Relaxed structures: SrMgPdGe2

In SrMgPdGe2, one Pd atom in 5 was replaced by Ag, Cd or In. All runs used one cell of 25 atoms, in which the atoms and the lattice relaxed.

SrMgPdGe2 (I-4m2), relaxed in PBEsol:
{"group": "I-4m2", "cell": {"a": 4.277, "c": 11.103}, "sites": [["Ge", "4e", 0, 0, 0.3877], ["Mg", "2c", 0, 0.5, 0.25], ["Pd", "2d", 0, 0.5, 0.75], ["Sr", "2a", 0, 0, 0]]}

SrMgPdGe2 (I-4m2), relaxed in HSE06:
{"group": "I-4m2", "cell": {"a": 4.324, "c": 11.155}, "sites": [["Ge", "4e", 0, 0, 0.3884], ["Mg", "2c", 0, 0.5, 0.25], ["Pd", "2d", 0, 0.5, 0.75], ["Sr", "2a", 0, 0, 0]]}

SrMgPdGe2 (I-4m2), relaxed in HSE12:
{"group": "I-4m2", "cell": {"a": 4.318, "c": 11.144}, "sites": [["Ge", "4e", 0, 0, 0.3888], ["Mg", "2c", 0, 0.5, 0.25], ["Pd", "2d", 0, 0.5, 0.75], ["Sr", "2a", 0, 0, 0]]}

Ag substituting for Pd in SrMgPdGe2 (I-4m2), 1 in 5, relaxed in r2SCAN:
{"group": "I-4", "cell": {"a": 9.687, "c": 11.205}, "sites": [["Ag", "2d", 0, 0.5, 0.75], ["Ge", "4e", 0, 0, 0.3883], ["Ge", "8g", 0.1012, 0.3008, 0.1128], ["Ge", "8g", 0.1044, 0.2915, 0.8893], ["Mg", "2c", 0, 0.5, 0.25], ["Mg", "8g", 0.1006, 0.8025, 0.7497], ["Pd", "8g", 0.0965, 0.7994, 0.2508], ["Sr", "2a", 0, 0, 0], ["Sr", "8g", 0.0989, 0.301, 0.5007]]}

Ag substituting for Pd in SrMgPdGe2 (I-4m2), 1 in 5, relaxed in PBEsol:
{"group": "I-4", "cell": {"a": 9.597, "c": 11.147}, "sites": [["Ag", "2d", 0, 0.5, 0.75], ["Ge", "4e", 0, 0, 0.3882], ["Ge", "8g", 0.1011, 0.3007, 0.113], ["Ge", "8g", 0.1044, 0.2916, 0.8894], ["Mg", "2c", 0, 0.5, 0.25], ["Mg", "8g", 0.1004, 0.802, 0.7498], ["Pd", "8g", 0.0969, 0.7994, 0.2509], ["Sr", "2a", 0, 0, 0], ["Sr", "8g", 0.0988, 0.301, 0.5007]]}

Ag substituting for Pd in SrMgPdGe2 (I-4m2), 1 in 5, relaxed in HSE06:
{"group": "I-4", "cell": {"a": 9.703, "c": 11.211}, "sites": [["Ag", "2d", 0, 0.5, 0.75], ["Ge", "4e", 0, 0, 0.3891], ["Ge", "8g", 0.1012, 0.3008, 0.1121], ["Ge", "8g", 0.1048, 0.2907, 0.89], ["Mg", "2c", 0, 0.5, 0.25], ["Mg", "8g", 0.1006, 0.8028, 0.7497], ["Pd", "8g", 0.0962, 0.7992, 0.2507], ["Sr", "2a", 0, 0, 0], ["Sr", "8g", 0.0988, 0.3011, 0.5007]]}

Ag substituting for Pd in SrMgPdGe2 (I-4m2), 1 in 5, relaxed in HSE12:
{"group": "I-4", "cell": {"a": 9.692, "c": 11.197}, "sites": [["Ag", "2d", 0, 0.5, 0.75], ["Ge", "4e", 0, 0, 0.3895], ["Ge", "8g", 0.1012, 0.3008, 0.1117], ["Ge", "8g", 0.1048, 0.2905, 0.8902], ["Mg", "2c", 0, 0.5, 0.25], ["Mg", "8g", 0.1007, 0.8029, 0.7497], ["Pd", "8g", 0.0961, 0.7992, 0.2507], ["Sr", "2a", 0, 0, 0], ["Sr", "8g", 0.0988, 0.3011, 0.5007]]}

Cd substituting for Pd in SrMgPdGe2 (I-4m2), 1 in 5, relaxed in r2SCAN:
{"group": "I-4", "cell": {"a": 9.722, "c": 11.238}, "sites": [["Cd", "2d", 0, 0.5, 0.75], ["Ge", "4e", 0, 0, 0.3891], ["Ge", "8g", 0.1013, 0.3022, 0.1135], ["Ge", "8g", 0.1057, 0.2892, 0.8896], ["Mg", "2c", 0, 0.5, 0.25], ["Mg", "8g", 0.1016, 0.8064, 0.7501], ["Pd", "8g", 0.0959, 0.8, 0.2517], ["Sr", "2a", 0, 0, 0], ["Sr", "8g", 0.0992, 0.3003, 0.4991]]}

Cd substituting for Pd in SrMgPdGe2 (I-4m2), 1 in 5, relaxed in PBEsol:
{"group": "I-4", "cell": {"a": 9.63, "c": 11.186}, "sites": [["Cd", "2d", 0, 0.5, 0.75], ["Ge", "4e", 0, 0, 0.389], ["Ge", "8g", 0.1011, 0.3021, 0.1135], ["Ge", "8g", 0.1061, 0.2885, 0.89], ["Mg", "2c", 0, 0.5, 0.25], ["Mg", "8g", 0.1013, 0.8058, 0.7501], ["Pd", "8g", 0.0962, 0.7999, 0.2518], ["Sr", "2a", 0, 0, 0], ["Sr", "8g", 0.0989, 0.3004, 0.4992]]}

Cd substituting for Pd in SrMgPdGe2 (I-4m2), 1 in 5, relaxed in HSE06:
{"group": "I-4", "cell": {"a": 9.734, "c": 11.248}, "sites": [["Cd", "2d", 0, 0.5, 0.75], ["Ge", "4e", 0, 0, 0.3899], ["Ge", "8g", 0.1014, 0.3023, 0.1127], ["Ge", "8g", 0.1059, 0.289, 0.8903], ["Mg", "2c", 0, 0.5, 0.25], ["Mg", "8g", 0.1016, 0.8067, 0.7502], ["Pd", "8g", 0.0959, 0.8003, 0.2515], ["Sr", "2a", 0, 0, 0], ["Sr", "8g", 0.0991, 0.3003, 0.4988]]}

Cd substituting for Pd in SrMgPdGe2 (I-4m2), 1 in 5, relaxed in HSE12:
{"group": "I-4", "cell": {"a": 9.723, "c": 11.23}, "sites": [["Cd", "2d", 0, 0.5, 0.75], ["Ge", "4e", 0, 0, 0.3903], ["Ge", "8g", 0.1015, 0.3024, 0.1123], ["Ge", "8g", 0.1058, 0.2891, 0.8905], ["Mg", "2c", 0, 0.5, 0.25], ["Mg", "8g", 0.1017, 0.8068, 0.7502], ["Pd", "8g", 0.0958, 0.8004, 0.2514], ["Sr", "2a", 0, 0, 0], ["Sr", "8g", 0.0992, 0.3004, 0.4987]]}

In substituting for Pd in SrMgPdGe2 (I-4m2), 1 in 5, relaxed in r2SCAN:
{"group": "I-4", "cell": {"a": 9.752, "c": 11.232}, "sites": [["Ge", "4e", 0, 0, 0.3893], ["Ge", "8g", 0.1003, 0.3029, 0.1139], ["Ge", "8g", 0.1061, 0.2887, 0.8885], ["In", "2d", 0, 0.5, 0.75], ["Mg", "2c", 0, 0.5, 0.25], ["Mg", "8g", 0.1024, 0.8093, 0.7507], ["Pd", "8g", 0.0963, 0.8001, 0.2526], ["Sr", "2a", 0, 0, 0], ["Sr", "8g", 0.0995, 0.2991, 0.4981]]}

In substituting for Pd in SrMgPdGe2 (I-4m2), 1 in 5, relaxed in PBEsol:
{"group": "I-4", "cell": {"a": 9.664, "c": 11.18}, "sites": [["Ge", "4e", 0, 0, 0.3892], ["Ge", "8g", 0.1, 0.3027, 0.1139], ["Ge", "8g", 0.1069, 0.2874, 0.8892], ["In", "2d", 0, 0.5, 0.75], ["Mg", "2c", 0, 0.5, 0.25], ["Mg", "8g", 0.1022, 0.8086, 0.7507], ["Pd", "8g", 0.0966, 0.8, 0.2527], ["Sr", "2a", 0, 0, 0], ["Sr", "8g", 0.099, 0.2992, 0.4984]]}

In substituting for Pd in SrMgPdGe2 (I-4m2), 1 in 5, relaxed in HSE06:
{"group": "I-4", "cell": {"a": 9.766, "c": 11.231}, "sites": [["Ge", "4e", 0, 0, 0.3901], ["Ge", "8g", 0.1003, 0.3032, 0.113], ["Ge", "8g", 0.1061, 0.2888, 0.889], ["In", "2d", 0, 0.5, 0.75], ["Mg", "2c", 0, 0.5, 0.25], ["Mg", "8g", 0.1026, 0.8096, 0.7509], ["Pd", "8g", 0.0965, 0.8004, 0.2524], ["Sr", "2a", 0, 0, 0], ["Sr", "8g", 0.0994, 0.299, 0.4979]]}

In substituting for Pd in SrMgPdGe2 (I-4m2), 1 in 5, relaxed in HSE12:
{"group": "I-4", "cell": {"a": 9.756, "c": 11.211}, "sites": [["Ge", "4e", 0, 0, 0.3904], ["Ge", "8g", 0.1004, 0.3034, 0.1126], ["Ge", "8g", 0.1059, 0.2891, 0.8891], ["In", "2d", 0, 0.5, 0.75], ["Mg", "2c", 0, 0.5, 0.25], ["Mg", "8g", 0.1028, 0.8098, 0.751], ["Pd", "8g", 0.0965, 0.8005, 0.2524], ["Sr", "2a", 0, 0, 0], ["Sr", "8g", 0.0995, 0.2991, 0.4979]]}
